Relaxed structures: IrB

In IrB, every Ir atom was replaced by Pd, Pt or Au. Each began in the structure of IrB, and the atoms and the lattice relaxed within its symmetry.

IrB (P4/nmm), relaxed in AM05 (VASP):
{"group": "P4/nmm", "origin": 2, "cell": {"a": 2.838, "c": 5.21}, "sites": [["B", "2a", 0.25, 0.75, 0], ["Ir", "2c", 0.25, 0.25, 0.6961]]}

IrB (P4/nmm), relaxed in TM (VASP):
{"group": "P4/nmm", "origin": 2, "cell": {"a": 2.836, "c": 5.236}, "sites": [["B", "2a", 0.25, 0.75, 0], ["Ir", "2c", 0.25, 0.25, 0.6963]]}

IrB (P4/nmm), relaxed in rSCAN (GPAW):
{"group": "P4/nmm", "origin": 2, "cell": {"a": 2.859, "c": 5.223}, "sites": [["B", "2a", 0.25, 0.75, 0], ["Ir", "2c", 0.25, 0.25, 0.699]]}

PdB (P4/nmm), relaxed in r2SCAN (our DFT code):
{"group": "P4/nmm", "origin": 2, "cell": {"a": 2.909, "c": 5.265}, "sites": [["B", "2a", 0.25, 0.75, 0], ["Pd", "2c", 0.25, 0.25, 0.7017]]}

PdB (P4/nmm), relaxed in PBEsol (our DFT code):
{"group": "P4/nmm", "origin": 2, "cell": {"a": 2.882, "c": 5.24}, "sites": [["B", "2a", 0.25, 0.75, 0], ["Pd", "2c", 0.25, 0.25, 0.6998]]}

PdB (P4/nmm), relaxed in AM05 (VASP):
{"group": "P4/nmm", "origin": 2, "cell": {"a": 2.872, "c": 5.248}, "sites": [["B", "2a", 0.25, 0.75, 0], ["Pd", "2c", 0.25, 0.25, 0.6997]]}

PdB (P4/nmm), relaxed in TM (VASP):
{"group": "P4/nmm", "origin": 2, "cell": {"a": 2.859, "c": 5.305}, "sites": [["B", "2a", 0.25, 0.75, 0], ["Pd", "2c", 0.25, 0.25, 0.6987]]}

PdB (P4/nmm), relaxed in rSCAN (GPAW):
{"group": "P4/nmm", "origin": 2, "cell": {"a": 2.913, "c": 5.263}, "sites": [["B", "2a", 0.25, 0.75, 0], ["Pd", "2c", 0.25, 0.25, 0.702]]}

PdB (P4/nmm), relaxed in HSE06 (our DFT code):
{"group": "P4/nmm", "origin": 2, "cell": {"a": 2.893, "c": 5.272}, "sites": [["B", "2a", 0.25, 0.75, 0], ["Pd", "2c", 0.25, 0.25, 0.7036]]}

PdB (P4/nmm), relaxed in HSEsol (our DFT code):
{"group": "P4/nmm", "origin": 2, "cell": {"a": 2.871, "c": 5.227}, "sites": [["B", "2a", 0.25, 0.75, 0], ["Pd", "2c", 0.25, 0.25, 0.7016]]}

PtB (P4/nmm), relaxed in r2SCAN (our DFT code):
{"group": "P4/nmm", "origin": 2, "cell": {"a": 3.01, "c": 5.119}, "sites": [["B", "2a", 0.25, 0.75, 0], ["Pt", "2c", 0.25, 0.25, 0.707]]}

PtB (P4/nmm), relaxed in PBEsol (our DFT code):
{"group": "P4/nmm", "origin": 2, "cell": {"a": 2.978, "c": 5.122}, "sites": [["B", "2a", 0.25, 0.75, 0], ["Pt", "2c", 0.25, 0.25, 0.7045]]}

PtB (P4/nmm), relaxed in AM05 (VASP):
{"group": "P4/nmm", "origin": 2, "cell": {"a": 2.963, "c": 5.135}, "sites": [["B", "2a", 0.25, 0.75, 0], ["Pt", "2c", 0.25, 0.25, 0.704]]}

PtB (P4/nmm), relaxed in TM (VASP):
{"group": "P4/nmm", "origin": 2, "cell": {"a": 2.945, "c": 5.189}, "sites": [["B", "2a", 0.25, 0.75, 0], ["Pt", "2c", 0.25, 0.25, 0.7033]]}

PtB (P4/nmm), relaxed in rSCAN (GPAW):
{"group": "P4/nmm", "origin": 2, "cell": {"a": 3.023, "c": 5.103}, "sites": [["B", "2a", 0.25, 0.75, 0], ["Pt", "2c", 0.25, 0.25, 0.7074]]}

PtB (P4/nmm), relaxed in HSE06 (our DFT code):
{"group": "P4/nmm", "origin": 2, "cell": {"a": 2.978, "c": 5.16}, "sites": [["B", "2a", 0.25, 0.75, 0], ["Pt", "2c", 0.25, 0.25, 0.7079]]}

PtB (P4/nmm), relaxed in HSEsol (our DFT code):
{"group": "P4/nmm", "origin": 2, "cell": {"a": 2.955, "c": 5.133}, "sites": [["B", "2a", 0.25, 0.75, 0], ["Pt", "2c", 0.25, 0.25, 0.7061]]}

AuB (P4/nmm), unstable to distortion according to a learned potential, relaxed in r2SCAN (our DFT code):
{"group": "P4/nmm", "origin": 2, "cell": {"a": 3.088, "c": 5.206}, "sites": [["Au", "2c", 0.25, 0.25, 0.6853], ["B", "2a", 0.25, 0.75, 0]]}

AuB (P4/nmm), unstable to distortion according to a learned potential, relaxed in PBEsol (our DFT code):
{"group": "P4/nmm", "origin": 2, "cell": {"a": 3.061, "c": 5.181}, "sites": [["Au", "2c", 0.25, 0.25, 0.6844], ["B", "2a", 0.25, 0.75, 0]]}

AuB (P4/nmm), unstable to distortion according to a learned potential, relaxed in AM05 (VASP):
{"group": "P4/nmm", "origin": 2, "cell": {"a": 3.043, "c": 5.195}, "sites": [["Au", "2c", 0.25, 0.25, 0.6841], ["B", "2a", 0.25, 0.75, 0]]}

AuB (P4/nmm), unstable to distortion according to a learned potential, relaxed in TM (VASP):
{"group": "P4/nmm", "origin": 2, "cell": {"a": 2.986, "c": 5.386}, "sites": [["Au", "2c", 0.25, 0.25, 0.6824], ["B", "2a", 0.25, 0.75, 0]]}

AuB (P4/nmm), unstable to distortion according to a learned potential, relaxed in rSCAN (GPAW):
{"group": "P4/nmm", "origin": 2, "cell": {"a": 3.078, "c": 5.284}, "sites": [["Au", "2c", 0.25, 0.25, 0.6846], ["B", "2a", 0.25, 0.75, 0]]}

AuB (P4/nmm), unstable to distortion according to a learned potential, relaxed in HSE06 (our DFT code):
{"group": "P4/nmm", "origin": 2, "cell": {"a": 3.063, "c": 5.22}, "sites": [["Au", "2c", 0.25, 0.25, 0.6845], ["B", "2a", 0.25, 0.75, 0]]}

AuB (P4/nmm), unstable to distortion according to a learned potential, relaxed in HSEsol (our DFT code):
{"group": "P4/nmm", "origin": 2, "cell": {"a": 3.053, "c": 5.148}, "sites": [["Au", "2c", 0.25, 0.25, 0.6835], ["B", "2a", 0.25, 0.75, 0]]}

AuB (P4/nmm), held on the lattice of IrB, relaxed in r2SCAN (our DFT code):
{"group": "P4/nmm", "origin": 2, "cell": {"a": 2.86, "c": 5.223}, "sites": [["Au", "2c", 0.25, 0.25, 0.6789], ["B", "2a", 0.25, 0.75, 0]]}

AuB (P4/nmm), held on the lattice of IrB, relaxed in PBEsol (our DFT code):
{"group": "P4/nmm", "origin": 2, "cell": {"a": 2.843, "c": 5.21}, "sites": [["Au", "2c", 0.25, 0.25, 0.6788], ["B", "2a", 0.25, 0.75, 0]]}

AuB (P4/nmm), held on the lattice of IrB, relaxed in AM05 (VASP):
{"group": "P4/nmm", "origin": 2, "cell": {"a": 2.838, "c": 5.211}, "sites": [["Au", "2c", 0.25, 0.25, 0.6786], ["B", "2a", 0.25, 0.75, 0]]}

AuB (P4/nmm), held on the lattice of IrB, relaxed in TM (VASP):
{"group": "P4/nmm", "origin": 2, "cell": {"a": 2.836, "c": 5.236}, "sites": [["Au", "2c", 0.25, 0.25, 0.6781], ["B", "2a", 0.25, 0.75, 0]]}

AuB (P4/nmm), held on the lattice of IrB, relaxed in rSCAN (GPAW):
{"group": "P4/nmm", "origin": 2, "cell": {"a": 2.859, "c": 5.223}, "sites": [["Au", "2c", 0.25, 0.25, 0.6783], ["B", "2a", 0.25, 0.75, 0]]}

AuB (P4/nmm), held on the lattice of IrB, relaxed in HSE06 (our DFT code):
{"group": "P4/nmm", "origin": 2, "cell": {"a": 2.838, "c": 5.23}, "sites": [["Au", "2c", 0.25, 0.25, 0.6787], ["B", "2a", 0.25, 0.75, 0]]}

AuB (P4/nmm), held on the lattice of IrB, relaxed in HSEsol (our DFT code):
{"group": "P4/nmm", "origin": 2, "cell": {"a": 2.823, "c": 5.204}, "sites": [["Au", "2c", 0.25, 0.25, 0.6783], ["B", "2a", 0.25, 0.75, 0]]}
